Relaxed structures: SiO2

In SiO2, one Si atom in 12 (site 1 of 2) was replaced by P, Fe or Se. All runs used one cell of 36 atoms, in which the atoms and the lattice relaxed.

SiO2 (P43212), relaxed in r2SCAN+rVV10:
{"group": "P4_32_12", "cell": {"a": 7.515, "c": 8.326}, "sites": [["O", "8b", 0.0695, 0.3697, 0.4284], ["O", "8b", 0.1113, 0.8806, 0.4418], ["O", "8b", 0.1336, 0.2184, 0.1496], ["Si", "4a", 0.0905, 0.0905, 0], ["Si", "8b", 0.1157, 0.6808, 0.0144]]}

P substituting for Si (site 1 of 2) in SiO2 (P43212), 1 in 12, relaxed in r2SCAN (doubtful):
{"group": "C2", "cell": {"a": 10.594, "b": 10.573, "c": 8.779, "beta": 90.62}, "sites": [["O", "4c", 0.0078, 0.632, 0.714], ["O", "4c", 0.0088, 0.3902, 0.2115], ["O", "4c", 0.0264, 0.1697, 0.3525], ["O", "4c", 0.0385, 0.8416, 0.1376], ["O", "4c", 0.1108, 0.0038, 0.9471], ["O", "4c", 0.12, 0.995, 0.5406], ["O", "4c", 0.151, 0.215, 0.0996], ["O", "4c", 0.1554, 0.4675, 0.5824], ["O", "4c", 0.171, 0.7877, 0.3812], ["O", "4c", 0.19, 0.5186, 0.8745], ["O", "4c", 0.2066, 0.6529, 0.1326], ["O", "4c", 0.2236, 0.3261, 0.3514], ["P", "2a", 0, 0.9217, 0], ["Si", "2b", 0, 0.0828, 0.5], ["Si", "4c", 0.0854, 0.5017, 0.7394], ["Si", "4c", 0.1019, 0.2757, 0.2576], ["Si", "4c", 0.1047, 0.7237, 0.2367], ["Si", "4c", 0.2216, 0.1017, 0.015], ["Si", "4c", 0.2272, 0.8947, 0.4952]]}

P substituting for Si (site 1 of 2) in SiO2 (P43212), 1 in 12, relaxed in PBEsol:
{"group": "C2", "cell": {"a": 10.61, "b": 10.583, "c": 9.138, "beta": 90.55}, "sites": [["O", "4c", 0.0002, 0.6329, 0.2794], ["O", "4c", 0.0178, 0.387, 0.2235], ["O", "4c", 0.0183, 0.1632, 0.3555], ["O", "4c", 0.0259, 0.8471, 0.137], ["O", "4c", 0.1157, 0.0109, 0.9596], ["O", "4c", 0.1221, 0.9877, 0.5309], ["O", "4c", 0.1524, 0.4756, 0.5891], ["O", "4c", 0.1645, 0.211, 0.1279], ["O", "4c", 0.1775, 0.5117, 0.8767], ["O", "4c", 0.1801, 0.7934, 0.3559], ["O", "4c", 0.2022, 0.6659, 0.1084], ["O", "4c", 0.2192, 0.3143, 0.3817], ["P", "2a", 0, 0.929, 0], ["Si", "2b", 0, 0.0758, 0.5], ["Si", "4c", 0.0775, 0.5014, 0.7401], ["Si", "4c", 0.1044, 0.2693, 0.2759], ["Si", "4c", 0.1054, 0.7299, 0.2216], ["Si", "4c", 0.2296, 0.1032, 0.0309], ["Si", "4c", 0.2319, 0.8932, 0.4774]]}

P substituting for Si (site 1 of 2) in SiO2 (P43212), 1 in 12, relaxed in r2SCAN+rVV10:
{"group": "C2", "cell": {"a": 10.558, "b": 10.55, "c": 8.393, "beta": 90.39}, "sites": [["O", "4c", 0.0048, 0.3959, 0.197], ["O", "4c", 0.019, 0.6332, 0.7047], ["O", "4c", 0.0338, 0.178, 0.3482], ["O", "4c", 0.0514, 0.8375, 0.1387], ["O", "4c", 0.1061, 0.9985, 0.9314], ["O", "4c", 0.1186, 0.0031, 0.5497], ["O", "4c", 0.1426, 0.2188, 0.0703], ["O", "4c", 0.1564, 0.4563, 0.5749], ["O", "4c", 0.1604, 0.7824, 0.4081], ["O", "4c", 0.2027, 0.5217, 0.8723], ["O", "4c", 0.2073, 0.6382, 0.1589], ["O", "4c", 0.2297, 0.3362, 0.3202], ["P", "2a", 0, 0.9158, 0], ["Si", "2b", 0, 0.0911, 0.5], ["Si", "4c", 0.0925, 0.5013, 0.7394], ["Si", "4c", 0.1015, 0.7181, 0.2524], ["Si", "4c", 0.1017, 0.2826, 0.2378], ["Si", "4c", 0.2161, 0.0991, 0.998], ["Si", "4c", 0.2221, 0.8956, 0.5132]]}

Fe substituting for Si (site 1 of 2) in SiO2 (P43212), 1 in 12, spin-polarized, relaxed in r2SCAN (doubtful):
{"group": "C2", "cell": {"a": 10.511, "b": 10.722, "c": 9.164, "beta": 90.9}, "sites": [["Fe", "2a", 0, 0.0867, 0], ["O", "4c", 0.0024, 0.633, 0.7833], ["O", "4c", 0.0141, 0.1898, 0.8515], ["O", "4c", 0.0248, 0.8451, 0.6428], ["O", "4c", 0.0433, 0.3991, 0.7098], ["O", "4c", 0.122, 0.0166, 0.4678], ["O", "4c", 0.1306, 0.4538, 0.0945], ["O", "4c", 0.1323, 0.9879, 0.9817], ["O", "4c", 0.1704, 0.5078, 0.3712], ["O", "4c", 0.1819, 0.2078, 0.6379], ["O", "4c", 0.1859, 0.6616, 0.594], ["O", "4c", 0.1958, 0.7806, 0.8426], ["O", "4c", 0.2287, 0.3173, 0.8874], ["Si", "2b", 0, 0.9303, 0.5], ["Si", "4c", 0.0636, 0.499, 0.2428], ["Si", "4c", 0.1026, 0.7302, 0.7153], ["Si", "4c", 0.1182, 0.2785, 0.7724], ["Si", "4c", 0.2366, 0.0987, 0.5358], ["Si", "4c", 0.2411, 0.8848, 0.9587]]}

Fe substituting for Si (site 1 of 2) in SiO2 (P43212), 1 in 12, spin-polarized, relaxed in PBEsol:
{"group": "C2", "cell": {"a": 10.524, "b": 10.753, "c": 9.278, "beta": 90.97}, "sites": [["Fe", "2a", 0, 0.0853, 0], ["O", "4c", 0.0053, 0.6327, 0.78], ["O", "4c", 0.0139, 0.1887, 0.8547], ["O", "4c", 0.0225, 0.8462, 0.6422], ["O", "4c", 0.0457, 0.3972, 0.7123], ["O", "4c", 0.1226, 0.0184, 0.4707], ["O", "4c", 0.1305, 0.4566, 0.0969], ["O", "4c", 0.1305, 0.9863, 0.9774], ["O", "4c", 0.1667, 0.5053, 0.374], ["O", "4c", 0.1857, 0.2055, 0.6464], ["O", "4c", 0.1867, 0.6656, 0.5885], ["O", "4c", 0.1983, 0.7814, 0.8366], ["O", "4c", 0.2289, 0.3166, 0.8939], ["Si", "2b", 0, 0.9317, 0.5], ["Si", "4c", 0.0614, 0.4984, 0.2444], ["Si", "4c", 0.1034, 0.7315, 0.711], ["Si", "4c", 0.1196, 0.277, 0.778], ["Si", "4c", 0.2381, 0.0991, 0.5397], ["Si", "4c", 0.2415, 0.885, 0.9537]]}

Fe substituting for Si (site 1 of 2) in SiO2 (P43212), 1 in 12, spin-polarized, relaxed in r2SCAN+rVV10 (doubtful: it relaxed to a cell whose proportions differ from the given one's by over 8%):
{"group": "C2", "cell": {"a": 10.595, "b": 10.728, "c": 8.476, "beta": 91.5}, "sites": [["Fe", "2a", 0, 0.0933, 0], ["O", "4c", 0.0066, 0.6296, 0.1913], ["O", "4c", 0.0138, 0.4049, 0.6856], ["O", "4c", 0.0258, 0.1934, 0.8391], ["O", "4c", 0.0419, 0.8329, 0.6493], ["O", "4c", 0.1152, 0.0024, 0.444], ["O", "4c", 0.1315, 0.9942, 0.0027], ["O", "4c", 0.1352, 0.4433, 0.0741], ["O", "4c", 0.151, 0.2235, 0.5738], ["O", "4c", 0.1874, 0.7692, 0.8913], ["O", "4c", 0.1918, 0.6366, 0.6326], ["O", "4c", 0.1989, 0.5318, 0.3517], ["O", "4c", 0.2305, 0.3373, 0.8288], ["Si", "2b", 0, 0.9167, 0.5], ["Si", "4c", 0.0811, 0.5026, 0.2335], ["Si", "4c", 0.1039, 0.7177, 0.7447], ["Si", "4c", 0.1055, 0.29, 0.7332], ["Si", "4c", 0.2195, 0.0994, 0.5098], ["Si", "4c", 0.2362, 0.8862, 0.9951]]}

Se substituting for Si (site 1 of 2) in SiO2 (P43212), 1 in 12, relaxed in r2SCAN (doubtful):
{"group": "C2", "cell": {"a": 10.651, "b": 10.031, "c": 8.918, "beta": 91.72}, "sites": [["O", "4c", 0.0162, 0.6027, 0.8003], ["O", "4c", 0.0176, 0.3518, 0.2731], ["O", "4c", 0.0212, 0.826, 0.6453], ["O", "4c", 0.0747, 0.1155, 0.807], ["O", "4c", 0.1152, 0.0058, 0.0694], ["O", "4c", 0.12, 0.0102, 0.4688], ["O", "4c", 0.1532, 0.7925, 0.8986], ["O", "4c", 0.159, 0.5387, 0.4005], ["O", "4c", 0.1803, 0.2442, 0.5921], ["O", "4c", 0.1819, 0.4852, 0.11], ["O", "4c", 0.2035, 0.3428, 0.8647], ["O", "4c", 0.2178, 0.6659, 0.6536], ["Se", "2a", 0, 0.1136, 0], ["Si", "2b", 0, 0.9197, 0.5], ["Si", "4c", 0.0868, 0.4933, 0.2476], ["Si", "4c", 0.1022, 0.7233, 0.7463], ["Si", "4c", 0.1099, 0.2641, 0.7481], ["Si", "4c", 0.2222, 0.9073, 0.994], ["Si", "4c", 0.2306, 0.1142, 0.5038]]}

Se substituting for Si (site 1 of 2) in SiO2 (P43212), 1 in 12, relaxed in PBEsol:
{"group": "C2", "cell": {"a": 10.638, "b": 10.004, "c": 9.248, "beta": 91.86}, "sites": [["O", "4c", 0.0109, 0.8285, 0.6423], ["O", "4c", 0.0169, 0.3499, 0.256], ["O", "4c", 0.0283, 0.6051, 0.7953], ["O", "4c", 0.0704, 0.1065, 0.8108], ["O", "4c", 0.1169, 0.9929, 0.0637], ["O", "4c", 0.1226, 0.0144, 0.481], ["O", "4c", 0.1579, 0.535, 0.3855], ["O", "4c", 0.1699, 0.8012, 0.8686], ["O", "4c", 0.1711, 0.4998, 0.0991], ["O", "4c", 0.1831, 0.245, 0.6136], ["O", "4c", 0.2014, 0.3278, 0.8861], ["O", "4c", 0.2123, 0.674, 0.6252], ["Se", "2a", 0, 0.1033, 0], ["Si", "2b", 0, 0.9232, 0.5], ["Si", "4c", 0.0805, 0.4965, 0.2378], ["Si", "4c", 0.1052, 0.7286, 0.7297], ["Si", "4c", 0.1093, 0.2582, 0.7636], ["Si", "4c", 0.2289, 0.9066, 0.982], ["Si", "4c", 0.2339, 0.1168, 0.5236]]}

Se substituting for Si (site 1 of 2) in SiO2 (P43212), 1 in 12, relaxed in r2SCAN+rVV10:
{"group": "C2", "cell": {"a": 10.636, "b": 10.018, "c": 8.573, "beta": 91.01}, "sites": [["O", "4c", 0.0016, 0.6012, 0.8064], ["O", "4c", 0.0152, 0.3529, 0.291], ["O", "4c", 0.0289, 0.8254, 0.6493], ["O", "4c", 0.0807, 0.1222, 0.8023], ["O", "4c", 0.1138, 0.0165, 0.0758], ["O", "4c", 0.1181, 0.0095, 0.457], ["O", "4c", 0.1344, 0.7866, 0.9285], ["O", "4c", 0.1557, 0.5386, 0.4219], ["O", "4c", 0.1865, 0.2458, 0.5737], ["O", "4c", 0.1956, 0.4675, 0.1276], ["O", "4c", 0.2045, 0.3557, 0.8509], ["O", "4c", 0.22, 0.6596, 0.6844], ["Se", "2a", 0, 0.1233, 0], ["Si", "2b", 0, 0.9185, 0.5], ["Si", "4c", 0.0921, 0.489, 0.2602], ["Si", "4c", 0.0959, 0.7196, 0.7638], ["Si", "4c", 0.1139, 0.2695, 0.7347], ["Si", "4c", 0.2141, 0.9074, 0.0021], ["Si", "4c", 0.231, 0.1122, 0.4834]]}
